Relaxed structures: Li2TaNbO6

The Li and Nb atoms of Li2TaNbO6 were arranged in different patterns on the sites that they share. All patterns used one cell of 20 atoms with 6 of these sites, and the atoms and the lattice relaxed.

Li2TaNbO6 (R3), R3 order with 25% unlike pairs, relaxed in PBE (VASP):
{"group": "R3", "cell": {"a": 5.25, "c": 14.451}, "sites": [["Li", "3a", 0, 0, 0.3551], ["Li", "3a", 0, 0, 0.639], ["Nb", "3a", 0, 0, 0.1463], ["O", "9b", 0.0151, 0.6357, 0.4238], ["O", "9b", 0.0456, 0.3489, 0.9115], ["Ta", "3a", 0, 0, 0.8537]]}

Li2TaNbO6 (R3), R3 order with 100% unlike pairs, relaxed in PBE (VASP):
{"group": "R3", "cell": {"a": 5.189, "c": 13.959}, "sites": [["Li", "3a", 0, 0, 0.1381], ["Li", "3a", 0, 0, 0.6336], ["Nb", "3a", 0, 0, 0.3542], ["O", "9b", 0.048, 0.3433, 0.92], ["O", "9b", 0.0489, 0.7068, 0.4202], ["Ta", "3a", 0, 0, 0.8534]]}

Li2TaNbO6 (R3), R3 order with 75% unlike pairs, relaxed in PBE (VASP):
{"group": "R3", "cell": {"a": 5.373, "c": 14.937}, "sites": [["Li", "3a", 0, 0, 0.0709], ["Li", "3a", 0, 0, 0.4188], ["Nb", "3a", 0, 0, 0.6502], ["O", "9b", 0.0558, 0.6675, 0.4192], ["O", "9b", 0.0721, 0.3358, 0.5865], ["Ta", "3a", 0, 0, 0.843]]}

Li2TaNbO6 (R3), R3 order with 12% unlike pairs, unstable to distortion according to a learned potential, relaxed in PBE (VASP):
{"group": "R3", "cell": {"a": 5.306, "c": 30.759}, "sites": [["Li", "3a", 0, 0, 0.0376], ["Li", "3a", 0, 0, 0.3055], ["Li", "3a", 0, 0, 0.61], ["Li", "3a", 0, 0, 0.7011], ["Nb", "3a", 0, 0, 0.1749], ["Nb", "3a", 0, 0, 0.8194], ["O", "9b", 0.0053, 0.31, 0.3844], ["O", "9b", 0.0119, 0.6706, 0.7978], ["O", "9b", 0.0202, 0.4209, 0.5357], ["O", "9b", 0.0231, 0.6693, 0.6198], ["Ta", "3a", 0, 0, 0.4115], ["Ta", "3a", 0, 0, 0.9271]]}
